Relaxed structures: HfZrC2

One point defect at a time was put into HfZrC2: C vacancy (next to 6 Zr); Zr vacancy (site 1 of 2); Zr interstitial. The perfect cell has 36 atoms. Its lattice was held, and the atoms relaxed.

HfZrC2 (P-3m1), relaxed in r2SCAN:
{"group": "P-3m1", "cell": {"a": 3.306, "c": 16.209}, "sites": [["C", "2c", 0, 0, 0.2468], ["C", "2d", "1/3", "2/3", 0.4157], ["C", "2d", "1/3", "2/3", 0.9176], ["Hf", "1a", 0, 0, 0], ["Hf", "2d", "1/3", "2/3", 0.1648], ["Zr", "1b", 0, 0, 0.5], ["Zr", "2d", "1/3", "2/3", 0.6685]]}

HfZrC2 (P-3m1), relaxed in PBEsol:
{"group": "P-3m1", "cell": {"a": 3.279, "c": 16.075}, "sites": [["C", "2c", 0, 0, 0.2471], ["C", "2d", "1/3", "2/3", 0.4158], ["C", "2d", "1/3", "2/3", 0.9176], ["Hf", "1a", 0, 0, 0], ["Hf", "2d", "1/3", "2/3", 0.165], ["Zr", "1b", 0, 0, 0.5], ["Zr", "2d", "1/3", "2/3", 0.6684]]}

A neutral C vacancy (next to 6 Zr) in HfZrC2 (P-3m1), 36-atom cell, relaxed in r2SCAN:
{"group": "P31m", "cell": {"a": 5.726, "c": 16.209}, "sites": [["C", "1a", 0, 0, 0.0823], ["C", "2b", "1/3", "2/3", 0.0823], ["C", "2b", "1/3", "2/3", 0.5844], ["C", "3c", 0, 0.3336, 0.2472], ["C", "3c", 0, 0.335, 0.7514], ["C", "3c", 0, 0.6647, 0.4176], ["C", "3c", 0, 0.6663, 0.9171], ["Hf", "1a", 0, 0, 0.8359], ["Hf", "2b", "1/3", "2/3", 0.8383], ["Hf", "3c", 0, 0.333, 0.0008], ["Hf", "3c", 0, 0.6669, 0.1642], ["Zr", "1a", 0, 0, 0.3306], ["Zr", "2b", "1/3", "2/3", 0.3284], ["Zr", "3c", 0, 0.3485, 0.4962], ["Zr", "3c", 0, 0.6512, 0.6724]]}

A neutral C vacancy (next to 6 Zr) in HfZrC2 (P-3m1), 36-atom cell, relaxed in PBEsol:
{"group": "P31m", "cell": {"a": 5.68, "c": 16.075}, "sites": [["C", "1a", 0, 0, 0.0824], ["C", "2b", "1/3", "2/3", 0.0824], ["C", "2b", "1/3", "2/3", 0.5843], ["C", "3c", 0, 0.3336, 0.2473], ["C", "3c", 0, 0.3353, 0.7514], ["C", "3c", 0, 0.6643, 0.4175], ["C", "3c", 0, 0.6663, 0.9172], ["Hf", "1a", 0, 0, 0.8357], ["Hf", "2b", "1/3", "2/3", 0.8378], ["Hf", "3c", 0, 0.333, 0.0007], ["Hf", "3c", 0, 0.6669, 0.1644], ["Zr", "1a", 0, 0, 0.3308], ["Zr", "2b", "1/3", "2/3", 0.3288], ["Zr", "3c", 0, 0.3472, 0.4964], ["Zr", "3c", 0, 0.6525, 0.672]]}

A neutral Zr vacancy (site 1 of 2) in HfZrC2 (P-3m1), 36-atom cell, relaxed in r2SCAN:
{"group": "P31m", "cell": {"a": 5.726, "c": 16.209}, "sites": [["C", "1a", 0, 0, 0.4179], ["C", "1a", 0, 0, 0.9154], ["C", "2b", "1/3", "2/3", 0.4143], ["C", "2b", "1/3", "2/3", 0.9191], ["C", "3c", 0, 0.3334, 0.0822], ["C", "3c", 0, 0.3554, 0.5806], ["C", "3c", 0, 0.6465, 0.7571], ["C", "3c", 0, 0.6662, 0.2468], ["Hf", "1a", 0, 0, 0.1647], ["Hf", "2b", "1/3", "2/3", 0.1649], ["Hf", "3c", 0, 0.328, 0.8326], ["Hf", "3c", 0, 0.6632, 0.9993], ["Zr", "2b", "1/3", "2/3", 0.6686], ["Zr", "3c", 0, 0.3362, 0.3322], ["Zr", "3c", 0, 0.6708, 0.5026]]}

A neutral Zr vacancy (site 1 of 2) in HfZrC2 (P-3m1), 36-atom cell, relaxed in PBEsol:
{"group": "P31m", "cell": {"a": 5.68, "c": 16.075}, "sites": [["C", "1a", 0, 0, 0.418], ["C", "1a", 0, 0, 0.9153], ["C", "2b", "1/3", "2/3", 0.415], ["C", "2b", "1/3", "2/3", 0.9184], ["C", "3c", 0, 0.3334, 0.0822], ["C", "3c", 0, 0.353, 0.5811], ["C", "3c", 0, 0.6488, 0.7562], ["C", "3c", 0, 0.6662, 0.2472], ["Hf", "1a", 0, 0, 0.1648], ["Hf", "2b", "1/3", "2/3", 0.165], ["Hf", "3c", 0, 0.3286, 0.8329], ["Hf", "3c", 0, 0.6637, 0.9995], ["Zr", "2b", "1/3", "2/3", 0.6685], ["Zr", "3c", 0, 0.3358, 0.3321], ["Zr", "3c", 0, 0.6703, 0.502]]}

A neutral Zr interstitial in HfZrC2 (P-3m1), 36-atom cell, relaxed in r2SCAN:
{"group": "P31m", "cell": {"a": 5.726, "c": 16.209}, "sites": [["C", "1a", 0, 0, 0.4072], ["C", "1a", 0, 0, 0.9212], ["C", "2b", "1/3", "2/3", 0.4044], ["C", "2b", "1/3", "2/3", 0.9207], ["C", "3c", 0, 0.3323, 0.5917], ["C", "3c", 0, 0.3333, 0.0815], ["C", "3c", 0, 0.6614, 0.7597], ["C", "3c", 0, 0.6653, 0.2417], ["Hf", "1a", 0, 0, 0.1606], ["Hf", "2b", "1/3", "2/3", 0.1614], ["Hf", "3c", 0, 0.3365, 0.844], ["Hf", "3c", 0, 0.6674, 0.0026], ["Zr", "1a", 0, 0, 0.5363], ["Zr", "1a", 0, 0, 0.6956], ["Zr", "2b", "1/3", "2/3", 0.6762], ["Zr", "3c", 0, 0.3277, 0.3212], ["Zr", "3c", 0, 0.5774, 0.4896]]}

A neutral Zr interstitial in HfZrC2 (P-3m1), 36-atom cell, relaxed in PBEsol:
{"group": "P31m", "cell": {"a": 5.68, "c": 16.075}, "sites": [["C", "1a", 0, 0, 0.4063], ["C", "1a", 0, 0, 0.9214], ["C", "2b", "1/3", "2/3", 0.4033], ["C", "2b", "1/3", "2/3", 0.921], ["C", "3c", 0, 0.3318, 0.5926], ["C", "3c", 0, 0.3332, 0.0815], ["C", "3c", 0, 0.6608, 0.7601], ["C", "3c", 0, 0.665, 0.2415], ["Hf", "1a", 0, 0, 0.1606], ["Hf", "2b", "1/3", "2/3", 0.1612], ["Hf", "3c", 0, 0.3358, 0.8439], ["Hf", "3c", 0, 0.6672, 0.0024], ["Zr", "1a", 0, 0, 0.5355], ["Zr", "1a", 0, 0, 0.695], ["Zr", "2b", "1/3", "2/3", 0.6767], ["Zr", "3c", 0, 0.3282, 0.3211], ["Zr", "3c", 0, 0.5765, 0.4898]]}
